Crystal record: ZrAuCu3Ni (R3m)

ZrAuCu3Ni was derived from ZrAuCu4 (F-43m) by replacing 25% of the Cu by Ni in an ordered pattern.

Structure relaxed by r2SCAN in the program VASP. Also run on that structure: HLE17 (VASP). Relaxed separately: the machine-learned potential SevenNet-0.

Computing times, on virtual CPUs of a shared Intel Xeon server
Method | k-points | One run
r2SCAN (VASP) | 9×9×9 | not given
r2SCAN (GPAW) | 9×9×9 | 2.6 min on 8 CPUs
HLE17 (VASP) | 9×9×9 | not given
SevenNet-0 | n/a | under 1 s on 1 CPU
One run is the wall time to compute the 6-atom cell from scratch, at fixed geometry with those k-points, plus any analysis of its bands, orbitals and charges, which differs between methods.

The properties listed below are for a state with no moment on Ni. HLE17 is the meta-GGA TPSS with its exchange raised by a quarter and its correlation halved, for band gaps. The density of states is a broadened average over interpolated bands, and can be 20% or more from the value at the Fermi level itself. A review of the runs doubts the density of states, as the average over energy may be far from the value at the Fermi level itself, and can even change the other way.

Trigonal, R3m (No. 160, hexagonal axes), with a = 4.878 Å, c = 11.891 Å
Ni 3a (0, 0, 0.3750)
Cu 9b (0.1671, 0.3343, 0.2078)
Zr 3a (0, 0, 0.0010)
Au 3a (0, 0, 0.7507)

Method | Formation energy (eV/atom) | Volume per atom (Å³) | Bulk modulus (GPa) | Density of states within 0.4 eV of E_F (states/eV per atom)
r2SCAN | −0.328 | 13.61 | n/a | 0.47
SevenNet-0 | −0.313 | 14.01 | 146 | n/a
HLE17 | n/a | n/a | n/a | 0.42

It has no band gap in r2SCAN.

At 0 K, SevenNet-0 finds no imaginary vibration in a supercell of 48 atoms.